Relaxed structures: Cs2KI3

Films of Cs2KI3 were cut with (10-10) or (11-20) faces. Each has the bulk's composition, and bare surfaces. Indices refer to the conventional cell of the ordered crystal (P-3m1). On the cubic axes of the simpler crystal in which K and Cs aren't told apart, (10-10) is of the type {211} and (11-20) is of the type {110}. The in-plane lattice was held at the bulk's, and all atoms relaxed.

Cs2KI3 (P-3m1), relaxed in r2SCAN+D3(BJ)+SOC (our DFT code):
{"group": "P-3m1", "cell": {"a": 5.259, "c": 13.103}, "sites": [["Cs", "2d", "1/3", "2/3", 0.322], ["I", "1b", 0, 0, 0.5], ["I", "2d", "1/3", "2/3", 0.8562], ["K", "1a", 0, 0, 0]]}

Cs2KI3 (P-3m1), relaxed in LDA (SIESTA):
{"group": "P-3m1", "cell": {"a": 5.098, "c": 12.555}, "sites": [["Cs", "2d", "1/3", "2/3", 0.3215], ["I", "1b", 0, 0, 0.5], ["I", "2d", "1/3", "2/3", 0.8578], ["K", "1a", 0, 0, 0]]}

The (10-10) surface of Cs2KI3 (P-3m1), 13.6 Å film, relaxed in HSE06 (our DFT code):
18
Lattice="5.3533 0 0 0 13.2194 0 0 0 25.0943" pbc="T T F"
I 0 0.239 5.874
Cs 0 3.899 6.401
I 2.677 6.262 7.754
K 2.677 0.137 8.017
Cs 0 8.707 9.202
I 0 2.056 9.764
I 2.677 11.131 10.767
Cs 2.677 4.314 11.14
K 0 0 12.547
I 0 6.61 12.547
Cs 2.677 8.905 13.955
I 2.677 2.089 14.327
I 0 11.164 15.331
Cs 0 4.512 15.892
K 2.677 13.082 17.077
I 2.677 6.957 17.34
Cs 0 9.321 18.694
I 0 12.981 19.221

The (10-10) surface of Cs2KI3 (P-3m1), 13.6 Å film, relaxed in PBEsol (GPAW):
18
Lattice="5.2368 0 0 0 12.9355 0 0 0 25.0943" pbc="T T F"
I 0 0.212 5.969
Cs 0 3.816 6.499
I 2.618 6.136 7.865
K 2.618 0.13 8.102
Cs 0 8.536 9.288
I 0 1.998 9.783
I 2.618 10.91 10.84
Cs 2.618 4.216 11.153
K 0 0 12.547
I 0 6.468 12.547
Cs 2.618 8.72 13.941
I 2.618 2.025 14.254
I 0 10.937 15.312
Cs 0 4.399 15.807
K 2.618 12.805 16.993
I 2.618 6.8 17.229
Cs 0 9.119 18.595
I 0 12.723 19.125

The (10-10) surface of Cs2KI3 (P-3m1), 13.6 Å film, relaxed in r2SCAN (our DFT code):
18
Lattice="5.318 0 0 0 13.1973 0 0 0 25.0943" pbc="T T F"
I 0 0.184 5.882
Cs 0 3.873 6.39
I 2.659 6.247 7.792
K 2.659 0.146 8.05
Cs 0 8.725 9.213
I 0 2.036 9.751
I 2.659 11.153 10.816
Cs 2.659 4.302 11.14
K 0 0 12.547
I 0 6.599 12.547
Cs 2.659 8.896 13.954
I 2.659 2.045 14.278
I 0 11.161 15.344
Cs 0 4.472 15.881
K 2.659 13.051 17.044
I 2.659 6.951 17.302
Cs 0 9.324 18.704
I 0 13.013 19.212

The (10-10) surface of Cs2KI3 (P-3m1), 13.6 Å film, relaxed in r2SCAN+D3(BJ)+SOC (our DFT code):
18
Lattice="5.2588 0 0 0 13.1032 0 0 0 25.0943" pbc="T T F"
I 0 0.118 5.917
Cs 0 3.812 6.403
I 2.629 6.192 7.813
K 2.629 0.123 8.093
Cs 0 8.681 9.22
I 0 2.007 9.756
I 2.629 11.079 10.853
Cs 2.629 4.271 11.14
K 0 0 12.547
I 0 6.552 12.547
Cs 2.629 8.832 13.954
I 2.629 2.024 14.242
I 0 11.096 15.338
Cs 0 4.422 15.875
K 2.629 12.98 17.001
I 2.629 6.911 17.281
Cs 0 9.291 18.692
I 0 12.986 19.177

The (10-10) surface of Cs2KI3 (P-3m1), 13.6 Å film, relaxed in LDA (SIESTA):
18
Lattice="5.098 0 0 0 12.5566 0 0 0 25.0943" pbc="T T F"
I 0 0.171 6.104
Cs 0 3.717 6.644
I 2.549 5.98 8.012
K 2.549 0.116 8.206
Cs 0 8.341 9.395
I 0 1.903 9.819
I 2.549 10.646 10.931
Cs 2.549 4.082 11.171
K 0 0 12.547
I 0 6.278 12.547
Cs 2.549 8.475 13.923
I 2.549 1.91 14.163
I 0 10.654 15.275
Cs 0 4.216 15.699
K 2.549 12.441 16.888
I 2.549 6.577 17.082
Cs 0 8.84 18.45
I 0 12.386 18.991

The (11-20) surface of Cs2KI3 (P-3m1), 10.5 Å film, relaxed in r2SCAN+D3(BJ)+SOC (our DFT code):
24
Lattice="13.1032 0 0 0 9.1086 0 0 0 20.8555" pbc="T T F"
I 6.552 4.554 6.268
Cs 8.96 1.475 6.403
Cs 4.143 7.634 6.403
I 1.866 1.644 6.577
I 11.237 7.464 6.577
K 0 4.554 6.977
I 6.552 0 8.938
Cs 4.359 3.131 8.991
Cs 8.744 5.977 8.991
K 0 0 9.054
I 11.076 2.931 9.205
I 2.027 6.177 9.205
I 2.027 1.623 11.651
I 11.076 7.485 11.651
K 0 4.554 11.802
Cs 8.744 1.423 11.864
I 6.552 4.554 11.918
Cs 4.359 7.686 11.864
K 0 0 13.879
I 11.237 2.91 14.279
I 1.866 6.198 14.279
Cs 4.143 3.08 14.453
Cs 8.96 6.029 14.453
I 6.552 0 14.588

The (11-20) surface of Cs2KI3 (P-3m1), 10.5 Å film, relaxed in LDA (SIESTA):
24
Lattice="12.5566 0 0 0 8.83 0 0 0 20.8555" pbc="T T F"
I 6.278 4.415 6.413
Cs 8.586 1.442 6.597
Cs 3.97 7.388 6.597
I 1.781 1.569 6.714
I 10.776 7.261 6.714
K 0 4.415 7.078
I 6.278 0 9.012
Cs 4.178 3.035 9.033
Cs 8.379 5.795 9.033
K 0 0 9.112
I 10.625 2.848 9.273
I 1.931 5.982 9.273
I 1.931 1.567 11.583
I 10.625 7.263 11.583
K 0 4.415 11.744
Cs 8.379 1.38 11.822
I 6.278 4.415 11.844
Cs 4.178 7.45 11.822
K 0 0 13.777
I 10.776 2.846 14.142
I 1.781 5.984 14.142
Cs 3.97 2.973 14.259
Cs 8.586 5.857 14.259
I 6.278 0 14.443
